Relaxed structures: HgZn3SeTe3

In HgZn3SeTe3, one Te atom in 12 (next to 1 Hg and 3 Zn) was replaced by Sb, I or Bi. All runs used one cell of 32 atoms, in which the atoms and the lattice relaxed.

HgZn3SeTe3 (P3m1), relaxed in PBEsol (our DFT code):
{"group": "P3m1", "cell": {"a": 4.28, "c": 14.15}, "sites": [["Hg", "1b", "1/3", "2/3", 0.5102], ["Se", "1c", "2/3", "1/3", 0.9412], ["Te", "1b", "1/3", "2/3", 0.1754], ["Te", "1b", "1/3", "2/3", 0.7053], ["Te", "1c", "2/3", "1/3", 0.423], ["Zn", "1b", "1/3", "2/3", 0.9888], ["Zn", "1c", "2/3", "1/3", 0.2377], ["Zn", "1c", "2/3", "1/3", 0.7683]]}

HgZn3SeTe3 (P3m1), relaxed in N12 (VASP):
{"group": "P3m1", "cell": {"a": 4.304, "c": 14.209}, "sites": [["Hg", "1a", 0, 0, 0.5098], ["Se", "1c", "2/3", "1/3", 0.9407], ["Te", "1a", 0, 0, 0.1756], ["Te", "1a", 0, 0, 0.7057], ["Te", "1c", "2/3", "1/3", 0.4231], ["Zn", "1a", 0, 0, 0.9893], ["Zn", "1c", "2/3", "1/3", 0.2378], ["Zn", "1c", "2/3", "1/3", 0.768]]}

HgZn3SeTe3 (P3m1), relaxed in r2SCAN+rVV10 (our DFT code):
{"group": "P3m1", "cell": {"a": 4.286, "c": 14.198}, "sites": [["Hg", "1a", 0, 0, 0.4897], ["Se", "1b", "1/3", "2/3", 0.0591], ["Te", "1a", 0, 0, 0.2948], ["Te", "1a", 0, 0, 0.8247], ["Te", "1b", "1/3", "2/3", 0.5775], ["Zn", "1a", 0, 0, 0.0105], ["Zn", "1b", "1/3", "2/3", 0.2318], ["Zn", "1b", "1/3", "2/3", 0.762]]}

HgZn3SeTe3 (P3m1), relaxed in HSE06 (our DFT code):
{"group": "P3m1", "cell": {"a": 4.334, "c": 14.286}, "sites": [["Hg", "1a", 0, 0, 0.5087], ["Se", "1b", "1/3", "2/3", 0.9407], ["Te", "1a", 0, 0, 0.1762], ["Te", "1a", 0, 0, 0.7041], ["Te", "1b", "1/3", "2/3", 0.4246], ["Zn", "1a", 0, 0, 0.9896], ["Zn", "1b", "1/3", "2/3", 0.2388], ["Zn", "1b", "1/3", "2/3", 0.7674]]}

HgZn3SeTe3 (P3m1), relaxed in LDA (CP2K):
{"group": "P3m1", "cell": {"a": 4.25, "c": 14.064}, "sites": [["Hg", "1a", 0, 0, 0.5105], ["Se", "1b", "1/3", "2/3", 0.9414], ["Te", "1a", 0, 0, 0.1751], ["Te", "1a", 0, 0, 0.7059], ["Te", "1b", "1/3", "2/3", 0.4226], ["Zn", "1a", 0, 0, 0.9885], ["Zn", "1b", "1/3", "2/3", 0.2374], ["Zn", "1b", "1/3", "2/3", 0.7686]]}

Sb substituting for Te (next to 1 Hg and 3 Zn) in HgZn3SeTe3 (P3m1), 1 in 12, relaxed in r2SCAN (our DFT code):
{"group": "P3m1", "cell": {"a": 8.573, "c": 14.344}, "sites": [["Hg", "1a", 0, 0, 0.5275], ["Hg", "3d", 0.007, 0.5035, 0.5099], ["Sb", "1a", 0, 0, 0.712], ["Se", "1c", "2/3", "1/3", 0.9381], ["Se", "3d", 0.1678, 0.3356, 0.9411], ["Te", "1a", 0, 0, 0.1735], ["Te", "1c", "2/3", "1/3", 0.4243], ["Te", "3d", 0.0022, 0.5011, 0.7035], ["Te", "3d", 0.1625, 0.325, 0.4205], ["Te", "3d", 0.5008, 0.0016, 0.1746], ["Zn", "1a", 0, 0, 0.9881], ["Zn", "1c", "2/3", "1/3", 0.2404], ["Zn", "1c", "2/3", "1/3", 0.7653], ["Zn", "3d", 0.1645, 0.329, 0.7685], ["Zn", "3d", 0.1671, 0.3341, 0.2365], ["Zn", "3d", 0.5001, 0.0002, 0.9891]]}

Sb substituting for Te (next to 1 Hg and 3 Zn) in HgZn3SeTe3 (P3m1), 1 in 12, relaxed in PBEsol (our DFT code):
{"group": "P3m1", "cell": {"a": 8.508, "c": 14.218}, "sites": [["Hg", "1a", 0, 0, 0.5267], ["Hg", "3d", 0.0072, 0.5036, 0.5095], ["Sb", "1a", 0, 0, 0.7122], ["Se", "1c", "2/3", "1/3", 0.9382], ["Se", "3d", 0.1678, 0.3356, 0.9415], ["Te", "1a", 0, 0, 0.1735], ["Te", "1c", "2/3", "1/3", 0.4248], ["Te", "3d", 0.0025, 0.5012, 0.7033], ["Te", "3d", 0.1621, 0.3243, 0.4209], ["Te", "3d", 0.5009, 0.0017, 0.1748], ["Zn", "1a", 0, 0, 0.9875], ["Zn", "1c", "2/3", "1/3", 0.2408], ["Zn", "1c", "2/3", "1/3", 0.7648], ["Zn", "3d", 0.1649, 0.3298, 0.7685], ["Zn", "3d", 0.167, 0.334, 0.2366], ["Zn", "3d", 0.5002, 0.0005, 0.9889]]}

Sb substituting for Te (next to 1 Hg and 3 Zn) in HgZn3SeTe3 (P3m1), 1 in 12, relaxed in N12 (VASP):
{"group": "P3m1", "cell": {"a": 8.558, "c": 14.276}, "sites": [["Hg", "1a", 0, 0, 0.5272], ["Hg", "3d", 0.0059, 0.503, 0.5091], ["Sb", "1a", 0, 0, 0.7126], ["Se", "1c", "2/3", "1/3", 0.9387], ["Se", "3d", 0.1678, 0.3356, 0.9409], ["Te", "1a", 0, 0, 0.1741], ["Te", "1c", "2/3", "1/3", 0.4237], ["Te", "3d", 0.0016, 0.5008, 0.7036], ["Te", "3d", 0.1624, 0.3247, 0.4211], ["Te", "3d", 0.5006, 0.0011, 0.1749], ["Zn", "1a", 0, 0, 0.9886], ["Zn", "1c", "2/3", "1/3", 0.2393], ["Zn", "1c", "2/3", "1/3", 0.7659], ["Zn", "3d", 0.0005, 0.5002, 0.9892], ["Zn", "3d", 0.1651, 0.3302, 0.7677], ["Zn", "3d", 0.167, 0.334, 0.2368]]}

Sb substituting for Te (next to 1 Hg and 3 Zn) in HgZn3SeTe3 (P3m1), 1 in 12, relaxed in r2SCAN+rVV10 (our DFT code):
{"group": "P3m1", "cell": {"a": 8.517, "c": 14.281}, "sites": [["Hg", "1a", 0, 0, 0.5275], ["Hg", "3d", 0.0077, 0.5038, 0.5103], ["Sb", "1a", 0, 0, 0.7121], ["Se", "1c", "2/3", "1/3", 0.938], ["Se", "3d", 0.1678, 0.3356, 0.9413], ["Te", "1a", 0, 0, 0.1731], ["Te", "1c", "2/3", "1/3", 0.4246], ["Te", "3d", 0.0024, 0.5012, 0.7035], ["Te", "3d", 0.1623, 0.3246, 0.4201], ["Te", "3d", 0.5009, 0.0019, 0.1744], ["Zn", "1a", 0, 0, 0.9877], ["Zn", "1c", "2/3", "1/3", 0.2411], ["Zn", "1c", "2/3", "1/3", 0.7651], ["Zn", "3d", 0.1646, 0.3292, 0.7687], ["Zn", "3d", 0.1671, 0.3342, 0.2364], ["Zn", "3d", 0.5002, 0.0005, 0.989]]}

Sb substituting for Te (next to 1 Hg and 3 Zn) in HgZn3SeTe3 (P3m1), 1 in 12, relaxed in HSE06 (our DFT code):
{"group": "P3m1", "cell": {"a": 8.615, "c": 14.373}, "sites": [["Hg", "1a", 0, 0, 0.525], ["Hg", "3d", 0.0056, 0.5028, 0.509], ["Sb", "1a", 0, 0, 0.7095], ["Se", "1c", "2/3", "1/3", 0.9383], ["Se", "3d", 0.1677, 0.3354, 0.9412], ["Te", "1a", 0, 0, 0.1744], ["Te", "1c", "2/3", "1/3", 0.4252], ["Te", "3d", 0.002, 0.501, 0.7024], ["Te", "3d", 0.1631, 0.3262, 0.4225], ["Te", "3d", 0.5006, 0.0012, 0.1753], ["Zn", "1a", 0, 0, 0.988], ["Zn", "1c", "2/3", "1/3", 0.2402], ["Zn", "1c", "2/3", "1/3", 0.765], ["Zn", "3d", 0, 0.5, 0.989], ["Zn", "3d", 0.1644, 0.3288, 0.768], ["Zn", "3d", 0.1669, 0.3339, 0.2373]]}

Sb substituting for Te (next to 1 Hg and 3 Zn) in HgZn3SeTe3 (P3m1), 1 in 12, relaxed in LDA (CP2K):
{"group": "P3m1", "cell": {"a": 8.448, "c": 14.134}, "sites": [["Hg", "1a", 0, 0, 0.5257], ["Hg", "3d", 0.0063, 0.5032, 0.5103], ["Sb", "1a", 0, 0, 0.7117], ["Se", "1c", "2/3", "1/3", 0.9384], ["Se", "3d", 0.1677, 0.3354, 0.9414], ["Te", "1a", 0, 0, 0.1734], ["Te", "1c", "2/3", "1/3", 0.4244], ["Te", "3d", 0.0025, 0.5012, 0.7042], ["Te", "3d", 0.1626, 0.3252, 0.4205], ["Te", "3d", 0.5008, 0.0016, 0.1744], ["Zn", "1a", 0, 0, 0.9874], ["Zn", "1c", "2/3", "1/3", 0.2402], ["Zn", "1c", "2/3", "1/3", 0.7653], ["Zn", "3d", 0.1643, 0.3286, 0.7685], ["Zn", "3d", 0.1671, 0.3341, 0.2365], ["Zn", "3d", 0.5002, 0.0004, 0.9886]]}

I substituting for Te (next to 1 Hg and 3 Zn) in HgZn3SeTe3 (P3m1), 1 in 12, relaxed in r2SCAN (our DFT code):
{"group": "P3m1", "cell": {"a": 8.677, "c": 14.428}, "sites": [["Hg", "1a", 0, 0, 0.4499], ["Hg", "3d", 0.5074, 0.0147, 0.5151], ["I", "1a", 0, 0, 0.7044], ["Se", "1c", "2/3", "1/3", 0.9454], ["Se", "3d", 0.1661, 0.3321, 0.9443], ["Te", "1a", 0, 0, 0.1778], ["Te", "1c", "2/3", "1/3", 0.4177], ["Te", "3d", 0.0005, 0.5002, 0.1743], ["Te", "3d", 0.1787, 0.3574, 0.4214], ["Te", "3d", 0.5017, 0.0033, 0.7095], ["Zn", "1a", 0, 0, 0.9915], ["Zn", "1c", "2/3", "1/3", 0.2322], ["Zn", "1c", "2/3", "1/3", 0.7772], ["Zn", "3d", 0.1682, 0.3363, 0.237], ["Zn", "3d", 0.1748, 0.3496, 0.7768], ["Zn", "3d", 0.5004, 0.0007, 0.9896]]}

I substituting for Te (next to 1 Hg and 3 Zn) in HgZn3SeTe3 (P3m1), 1 in 12, relaxed in PBEsol (our DFT code):
{"group": "P3m1", "cell": {"a": 8.622, "c": 14.231}, "sites": [["Hg", "1a", 0, 0, 0.4517], ["Hg", "3d", 0.5071, 0.0141, 0.5151], ["I", "1a", 0, 0, 0.7025], ["Se", "1c", "2/3", "1/3", 0.9459], ["Se", "3d", 0.166, 0.332, 0.9445], ["Te", "1a", 0, 0, 0.1793], ["Te", "1c", "2/3", "1/3", 0.419], ["Te", "3d", 0.0005, 0.5003, 0.1747], ["Te", "3d", 0.1798, 0.3596, 0.4226], ["Te", "3d", 0.5018, 0.0036, 0.7094], ["Zn", "1a", 0, 0, 0.9918], ["Zn", "1c", "2/3", "1/3", 0.2321], ["Zn", "1c", "2/3", "1/3", 0.7762], ["Zn", "3d", 0.1685, 0.3371, 0.2375], ["Zn", "3d", 0.1729, 0.3458, 0.7748], ["Zn", "3d", 0.5001, 0.0002, 0.9886]]}

I substituting for Te (next to 1 Hg and 3 Zn) in HgZn3SeTe3 (P3m1), 1 in 12, relaxed in N12 (VASP):
{"group": "P3m1", "cell": {"a": 8.671, "c": 14.358}, "sites": [["Hg", "1a", 0, 0, 0.4438], ["Hg", "3d", 0.5068, 0.0137, 0.5148], ["I", "1a", 0, 0, 0.7064], ["Se", "1c", "2/3", "1/3", 0.9459], ["Se", "3d", 0.1663, 0.3326, 0.9448], ["Te", "1a", 0, 0, 0.1776], ["Te", "1c", "2/3", "1/3", 0.4192], ["Te", "3d", 0.0001, 0.5, 0.1747], ["Te", "3d", 0.1784, 0.3569, 0.4216], ["Te", "3d", 0.5017, 0.0035, 0.7102], ["Zn", "1a", 0, 0, 0.9905], ["Zn", "1c", "2/3", "1/3", 0.2326], ["Zn", "1c", "2/3", "1/3", 0.7775], ["Zn", "3d", 0.1682, 0.3363, 0.2362], ["Zn", "3d", 0.1751, 0.3502, 0.7769], ["Zn", "3d", 0.5004, 0.0008, 0.9896]]}

I substituting for Te (next to 1 Hg and 3 Zn) in HgZn3SeTe3 (P3m1), 1 in 12, relaxed in r2SCAN+rVV10 (our DFT code):
{"group": "P3m1", "cell": {"a": 8.614, "c": 14.339}, "sites": [["Hg", "1a", 0, 0, 0.4565], ["Hg", "3d", 0.5074, 0.0147, 0.515], ["I", "1a", 0, 0, 0.7017], ["Se", "1c", "2/3", "1/3", 0.9457], ["Se", "3d", 0.1658, 0.3315, 0.9442], ["Te", "1a", 0, 0, 0.178], ["Te", "1c", "2/3", "1/3", 0.4169], ["Te", "3d", 0.0009, 0.5004, 0.174], ["Te", "3d", 0.1788, 0.3575, 0.4213], ["Te", "3d", 0.5018, 0.0036, 0.7091], ["Zn", "1a", 0, 0, 0.9923], ["Zn", "1c", "2/3", "1/3", 0.2316], ["Zn", "1c", "2/3", "1/3", 0.777], ["Zn", "3d", 0.1681, 0.3362, 0.2376], ["Zn", "3d", 0.174, 0.3479, 0.776], ["Zn", "3d", 0.5003, 0.0005, 0.9895]]}

I substituting for Te (next to 1 Hg and 3 Zn) in HgZn3SeTe3 (P3m1), 1 in 12, relaxed in HSE06 (our DFT code):
{"group": "P3m1", "cell": {"a": 8.721, "c": 14.461}, "sites": [["Hg", "1a", 0, 0, 0.4494], ["Hg", "3d", 0.5057, 0.0114, 0.5134], ["I", "1a", 0, 0, 0.7055], ["Se", "1c", "2/3", "1/3", 0.9449], ["Se", "3d", 0.1662, 0.3323, 0.9444], ["Te", "1a", 0, 0, 0.1779], ["Te", "1c", "2/3", "1/3", 0.4215], ["Te", "3d", 0.1772, 0.3545, 0.4225], ["Te", "3d", 0.5003, 0.0006, 0.1749], ["Te", "3d", 0.5016, 0.0031, 0.708], ["Zn", "1a", 0, 0, 0.9913], ["Zn", "1c", "2/3", "1/3", 0.235], ["Zn", "1c", "2/3", "1/3", 0.776], ["Zn", "3d", 0.1684, 0.3368, 0.2369], ["Zn", "3d", 0.1751, 0.3503, 0.7763], ["Zn", "3d", 0.5005, 0.001, 0.9898]]}

I substituting for Te (next to 1 Hg and 3 Zn) in HgZn3SeTe3 (P3m1), 1 in 12, relaxed in LDA (CP2K):
{"group": "P3m1", "cell": {"a": 8.553, "c": 14.147}, "sites": [["Hg", "1a", 0, 0, 0.4627], ["Hg", "3d", 0.5065, 0.013, 0.5148], ["I", "1a", 0, 0, 0.6998], ["Se", "1c", "2/3", "1/3", 0.9464], ["Se", "3d", 0.1659, 0.3317, 0.9444], ["Te", "1a", 0, 0, 0.1784], ["Te", "1c", "2/3", "1/3", 0.4181], ["Te", "3d", 0.0008, 0.5004, 0.1743], ["Te", "3d", 0.178, 0.356, 0.4222], ["Te", "3d", 0.5019, 0.0038, 0.7095], ["Zn", "1a", 0, 0, 0.9909], ["Zn", "1c", "2/3", "1/3", 0.2316], ["Zn", "1c", "2/3", "1/3", 0.7769], ["Zn", "3d", 0.168, 0.336, 0.2369], ["Zn", "3d", 0.1732, 0.3464, 0.7752], ["Zn", "3d", 0.5001, 0.0002, 0.9878]]}

Bi substituting for Te (next to 1 Hg and 3 Zn) in HgZn3SeTe3 (P3m1), 1 in 12, relaxed in r2SCAN (our DFT code):
{"group": "P3m1", "cell": {"a": 8.597, "c": 14.361}, "sites": [["Bi", "1a", 0, 0, 0.7141], ["Hg", "1a", 0, 0, 0.5249], ["Hg", "3d", 0.0081, 0.5041, 0.5073], ["Se", "1c", "2/3", "1/3", 0.9384], ["Se", "3d", 0.1683, 0.3367, 0.9421], ["Te", "1a", 0, 0, 0.1734], ["Te", "1c", "2/3", "1/3", 0.4248], ["Te", "3d", 0.0007, 0.5004, 0.7021], ["Te", "3d", 0.1625, 0.325, 0.4196], ["Te", "3d", 0.5011, 0.0021, 0.175], ["Zn", "1a", 0, 0, 0.9885], ["Zn", "1c", "2/3", "1/3", 0.2413], ["Zn", "1c", "2/3", "1/3", 0.7662], ["Zn", "3d", 0.1673, 0.3345, 0.236], ["Zn", "3d", 0.1699, 0.3398, 0.7703], ["Zn", "3d", 0.5003, 0.0007, 0.9902]]}

Bi substituting for Te (next to 1 Hg and 3 Zn) in HgZn3SeTe3 (P3m1), 1 in 12, relaxed in PBEsol (our DFT code):
{"group": "P3m1", "cell": {"a": 8.534, "c": 14.239}, "sites": [["Bi", "1a", 0, 0, 0.7145], ["Hg", "1a", 0, 0, 0.5242], ["Hg", "3d", 0.0083, 0.5042, 0.5071], ["Se", "1c", "2/3", "1/3", 0.9386], ["Se", "3d", 0.1684, 0.3368, 0.9426], ["Te", "1a", 0, 0, 0.1732], ["Te", "1c", "2/3", "1/3", 0.4255], ["Te", "3d", 0.0008, 0.5004, 0.7018], ["Te", "3d", 0.1622, 0.3243, 0.4199], ["Te", "3d", 0.5012, 0.0024, 0.1753], ["Zn", "1a", 0, 0, 0.9875], ["Zn", "1c", "2/3", "1/3", 0.2418], ["Zn", "1c", "2/3", "1/3", 0.7658], ["Zn", "3d", 0.1672, 0.3343, 0.236], ["Zn", "3d", 0.1704, 0.3408, 0.7704], ["Zn", "3d", 0.5005, 0.001, 0.9901]]}

Bi substituting for Te (next to 1 Hg and 3 Zn) in HgZn3SeTe3 (P3m1), 1 in 12, relaxed in N12 (VASP):
{"group": "P3m1", "cell": {"a": 8.589, "c": 14.297}, "sites": [["Bi", "1a", 0, 0, 0.7149], ["Hg", "1a", 0, 0, 0.5237], ["Hg", "3d", 0.0076, 0.5038, 0.5056], ["Se", "1c", "2/3", "1/3", 0.9386], ["Se", "3d", 0.1685, 0.337, 0.943], ["Te", "1a", 0, 0, 0.1737], ["Te", "1c", "2/3", "1/3", 0.4245], ["Te", "3d", 0.0005, 0.5003, 0.7019], ["Te", "3d", 0.1623, 0.3247, 0.4197], ["Te", "3d", 0.501, 0.0021, 0.1753], ["Zn", "1a", 0, 0, 0.9888], ["Zn", "1c", "2/3", "1/3", 0.2406], ["Zn", "1c", "2/3", "1/3", 0.7659], ["Zn", "3d", 0.1672, 0.3344, 0.2358], ["Zn", "3d", 0.1714, 0.3428, 0.7712], ["Zn", "3d", 0.5005, 0.0009, 0.9906]]}

Bi substituting for Te (next to 1 Hg and 3 Zn) in HgZn3SeTe3 (P3m1), 1 in 12, relaxed in r2SCAN+rVV10 (our DFT code):
{"group": "P3m1", "cell": {"a": 8.541, "c": 14.3}, "sites": [["Bi", "1a", 0, 0, 0.7148], ["Hg", "1a", 0, 0, 0.5256], ["Hg", "3d", 0.0091, 0.5045, 0.5076], ["Se", "1c", "2/3", "1/3", 0.9382], ["Se", "3d", 0.1684, 0.3368, 0.9423], ["Te", "1a", 0, 0, 0.1729], ["Te", "1c", "2/3", "1/3", 0.4252], ["Te", "3d", 0.0009, 0.5004, 0.7019], ["Te", "3d", 0.1621, 0.3242, 0.4192], ["Te", "3d", 0.5012, 0.0025, 0.1749], ["Zn", "1a", 0, 0, 0.988], ["Zn", "1c", "2/3", "1/3", 0.2421], ["Zn", "1c", "2/3", "1/3", 0.7658], ["Zn", "3d", 0.1672, 0.3345, 0.2359], ["Zn", "3d", 0.1701, 0.3402, 0.7705], ["Zn", "3d", 0.5005, 0.0011, 0.9902]]}

Bi substituting for Te (next to 1 Hg and 3 Zn) in HgZn3SeTe3 (P3m1), 1 in 12, relaxed in HSE06 (our DFT code):
{"group": "P3m1", "cell": {"a": 8.64, "c": 14.392}, "sites": [["Bi", "1a", 0, 0, 0.7102], ["Hg", "1a", 0, 0, 0.5208], ["Hg", "3d", 0.0064, 0.5032, 0.5065], ["Se", "1c", "2/3", "1/3", 0.9388], ["Se", "3d", 0.1682, 0.3364, 0.9422], ["Te", "1a", 0, 0, 0.1743], ["Te", "1c", "2/3", "1/3", 0.426], ["Te", "3d", 0.0005, 0.5002, 0.7012], ["Te", "3d", 0.1635, 0.327, 0.4216], ["Te", "3d", 0.5009, 0.0018, 0.1758], ["Zn", "1a", 0, 0, 0.9885], ["Zn", "1c", "2/3", "1/3", 0.2414], ["Zn", "1c", "2/3", "1/3", 0.7661], ["Zn", "3d", 0.1671, 0.3342, 0.237], ["Zn", "3d", 0.1696, 0.3391, 0.7699], ["Zn", "3d", 0.5003, 0.0006, 0.9903]]}

Bi substituting for Te (next to 1 Hg and 3 Zn) in HgZn3SeTe3 (P3m1), 1 in 12, relaxed in LDA (CP2K):
{"group": "P3m1", "cell": {"a": 8.469, "c": 14.151}, "sites": [["Bi", "1a", 0, 0, 0.713], ["Hg", "1a", 0, 0, 0.5226], ["Hg", "3d", 0.0071, 0.5036, 0.5086], ["Se", "1c", "2/3", "1/3", 0.9387], ["Se", "3d", 0.1682, 0.3364, 0.9424], ["Te", "1a", 0, 0, 0.1732], ["Te", "1c", "2/3", "1/3", 0.4249], ["Te", "3d", 0.0012, 0.5006, 0.7031], ["Te", "3d", 0.163, 0.3259, 0.4197], ["Te", "3d", 0.5011, 0.0022, 0.1748], ["Zn", "1a", 0, 0, 0.9875], ["Zn", "1c", "2/3", "1/3", 0.2411], ["Zn", "1c", "2/3", "1/3", 0.766], ["Zn", "3d", 0.1672, 0.3344, 0.2359], ["Zn", "3d", 0.1689, 0.3378, 0.7702], ["Zn", "3d", 0.5004, 0.0009, 0.9896]]}
